Relaxed structures: Bi8Se3S

In Bi8Se3S, every S atom was replaced by P or Te. Each began in the structure of Bi8Se3S, and the atoms and the lattice relaxed within its symmetry.

Bi8Se3S (P3m1), relaxed in r2SCAN+D3(BJ) (VASP):
{"group": "P3m1", "cell": {"a": 4.194, "c": 23.994}, "sites": [["Bi", "1a", 0, 0, 0.4591], ["Bi", "1a", 0, 0, 0.7064], ["Bi", "1a", 0, 0, 0.9488], ["Bi", "1b", "1/3", "2/3", 0.1348], ["Bi", "1b", "1/3", "2/3", 0.8717], ["Bi", "1c", "2/3", "1/3", 0.0577], ["Bi", "1c", "2/3", "1/3", 0.2887], ["Bi", "1c", "2/3", "1/3", 0.5363], ["S", "1a", 0, 0, 0.2234], ["Se", "1b", "1/3", "2/3", 0.3573], ["Se", "1b", "1/3", "2/3", 0.6376], ["Se", "1c", "2/3", "1/3", 0.7783]]}

Bi8Se3S (P3m1), relaxed in rVV10 (VASP):
{"group": "P3m1", "cell": {"a": 4.281, "c": 24.295}, "sites": [["Bi", "1a", 0, 0, 0.4578], ["Bi", "1a", 0, 0, 0.7055], ["Bi", "1a", 0, 0, 0.9499], ["Bi", "1b", "1/3", "2/3", 0.1368], ["Bi", "1b", "1/3", "2/3", 0.8703], ["Bi", "1c", "2/3", "1/3", 0.0573], ["Bi", "1c", "2/3", "1/3", 0.2891], ["Bi", "1c", "2/3", "1/3", 0.5373], ["S", "1a", 0, 0, 0.2231], ["Se", "1b", "1/3", "2/3", 0.3585], ["Se", "1b", "1/3", "2/3", 0.6359], ["Se", "1c", "2/3", "1/3", 0.7784]]}

Bi8Se3S (P3m1), relaxed in LDA (SIESTA):
{"group": "P3m1", "cell": {"a": 4.174, "c": 23.519}, "sites": [["Bi", "1a", 0, 0, 0.4572], ["Bi", "1a", 0, 0, 0.7059], ["Bi", "1a", 0, 0, 0.9517], ["Bi", "1b", "1/3", "2/3", 0.1367], ["Bi", "1b", "1/3", "2/3", 0.8711], ["Bi", "1c", "2/3", "1/3", 0.0559], ["Bi", "1c", "2/3", "1/3", 0.2885], ["Bi", "1c", "2/3", "1/3", 0.5378], ["S", "1a", 0, 0, 0.2211], ["Se", "1b", "1/3", "2/3", 0.3594], ["Se", "1b", "1/3", "2/3", 0.6348], ["Se", "1c", "2/3", "1/3", 0.7799]]}

Bi8Se3P (P3m1), relaxed in PBE+D3(BJ) (GPAW):
{"group": "P3m1", "cell": {"a": 4.115, "c": 23.822}, "sites": [["Bi", "1a", 0, 0, 0.454], ["Bi", "1a", 0, 0, 0.7052], ["Bi", "1a", 0, 0, 0.9558], ["Bi", "1b", "1/3", "2/3", 0.1479], ["Bi", "1b", "1/3", "2/3", 0.87], ["Bi", "1c", "2/3", "1/3", 0.0528], ["Bi", "1c", "2/3", "1/3", 0.2874], ["Bi", "1c", "2/3", "1/3", 0.5363], ["P", "1a", 0, 0, 0.2169], ["Se", "1b", "1/3", "2/3", 0.3599], ["Se", "1b", "1/3", "2/3", 0.6335], ["Se", "1c", "2/3", "1/3", 0.7804]]}

Bi8Se3P (P3m1), relaxed in rVV10 (VASP):
{"group": "P3m1", "cell": {"a": 4.249, "c": 24.329}, "sites": [["Bi", "1a", 0, 0, 0.457], ["Bi", "1a", 0, 0, 0.7058], ["Bi", "1a", 0, 0, 0.9547], ["Bi", "1b", "1/3", "2/3", 0.1492], ["Bi", "1b", "1/3", "2/3", 0.8696], ["Bi", "1c", "2/3", "1/3", 0.05], ["Bi", "1c", "2/3", "1/3", 0.2887], ["Bi", "1c", "2/3", "1/3", 0.5364], ["P", "1a", 0, 0, 0.2146], ["Se", "1b", "1/3", "2/3", 0.3579], ["Se", "1b", "1/3", "2/3", 0.6358], ["Se", "1c", "2/3", "1/3", 0.7803]]}

Bi8Se3P (P3m1), relaxed in LDA (SIESTA):
{"group": "P3m1", "cell": {"a": 4.141, "c": 23.449}, "sites": [["Bi", "1a", 0, 0, 0.4536], ["Bi", "1a", 0, 0, 0.7056], ["Bi", "1a", 0, 0, 0.9561], ["Bi", "1b", "1/3", "2/3", 0.1454], ["Bi", "1b", "1/3", "2/3", 0.8714], ["Bi", "1c", "2/3", "1/3", 0.053], ["Bi", "1c", "2/3", "1/3", 0.2866], ["Bi", "1c", "2/3", "1/3", 0.5361], ["P", "1a", 0, 0, 0.2168], ["Se", "1b", "1/3", "2/3", 0.3609], ["Se", "1b", "1/3", "2/3", 0.6333], ["Se", "1c", "2/3", "1/3", 0.7812]]}

Bi8Se3Te (P3m1), relaxed in r2SCAN+D3(BJ) (VASP):
{"group": "P3m1", "cell": {"a": 4.266, "c": 24.2}, "sites": [["Bi", "1a", 0, 0, 0.4668], ["Bi", "1a", 0, 0, 0.7063], ["Bi", "1a", 0, 0, 0.9417], ["Bi", "1b", "1/3", "2/3", 0.1216], ["Bi", "1b", "1/3", "2/3", 0.8673], ["Bi", "1c", "2/3", "1/3", 0.0472], ["Bi", "1c", "2/3", "1/3", 0.302], ["Bi", "1c", "2/3", "1/3", 0.5406], ["Se", "1b", "1/3", "2/3", 0.3689], ["Se", "1b", "1/3", "2/3", 0.6396], ["Se", "1c", "2/3", "1/3", 0.7762], ["Te", "1a", 0, 0, 0.2218]]}

Bi8Se3Te (P3m1), relaxed in rVV10 (VASP):
{"group": "P3m1", "cell": {"a": 4.355, "c": 24.552}, "sites": [["Bi", "1a", 0, 0, 0.4656], ["Bi", "1a", 0, 0, 0.7057], ["Bi", "1a", 0, 0, 0.9422], ["Bi", "1b", "1/3", "2/3", 0.1224], ["Bi", "1b", "1/3", "2/3", 0.8657], ["Bi", "1c", "2/3", "1/3", 0.0462], ["Bi", "1c", "2/3", "1/3", 0.3029], ["Bi", "1c", "2/3", "1/3", 0.5424], ["Se", "1b", "1/3", "2/3", 0.3705], ["Se", "1b", "1/3", "2/3", 0.6382], ["Se", "1c", "2/3", "1/3", 0.7764], ["Te", "1a", 0, 0, 0.2218]]}

Bi8Se3Te (P3m1), relaxed in LDA (SIESTA):
{"group": "P3m1", "cell": {"a": 4.241, "c": 23.748}, "sites": [["Bi", "1a", 0, 0, 0.4648], ["Bi", "1a", 0, 0, 0.7061], ["Bi", "1a", 0, 0, 0.944], ["Bi", "1b", "1/3", "2/3", 0.1225], ["Bi", "1b", "1/3", "2/3", 0.8663], ["Bi", "1c", "2/3", "1/3", 0.0448], ["Bi", "1c", "2/3", "1/3", 0.302], ["Bi", "1c", "2/3", "1/3", 0.5428], ["Se", "1b", "1/3", "2/3", 0.3713], ["Se", "1b", "1/3", "2/3", 0.6372], ["Se", "1c", "2/3", "1/3", 0.7781], ["Te", "1a", 0, 0, 0.22]]}
